Relaxed structures: PtCu

One point defect at a time was put into PtCu: Pt-on-Cu antisite; Pt vacancy. The perfect cell has 32 atoms. Its lattice was held, and the atoms relaxed.

A neutral Pt-on-Cu antisite in PtCu (R-3m), 32-atom cell, relaxed in r2SCAN (VASP):
{"group": "R-3m", "cell": {"a": 10.87, "c": 12.806}, "sites": [["Cu", "9e", 0, 0.5, 0], ["Cu", "18f", 0, 0.2502, 0], ["Cu", "18h", 0.084, 0.1679, 0.6655], ["Pt", "3a", 0, 0, 0], ["Pt", "3b", 0, 0, 0.5], ["Pt", "9d", 0, 0.5, 0.5], ["Pt", "18g", 0, 0.25, 0.5], ["Pt", "18h", 0.0841, 0.1682, 0.1709]]}

A neutral Pt vacancy in PtCu (R-3m), 32-atom cell, relaxed in r2SCAN (VASP):
{"group": "R-3m", "cell": {"a": 10.87, "c": 12.806}, "sites": [["Cu", "3a", 0, 0, 0], ["Cu", "9e", 0, 0.5, 0], ["Cu", "18f", 0, 0.251, 0], ["Cu", "18h", 0.0808, 0.1615, 0.6638], ["Pt", "9d", 0, 0.5, 0.5], ["Pt", "18g", 0, 0.2458, 0.5], ["Pt", "18h", 0.0841, 0.1682, 0.1674]]}
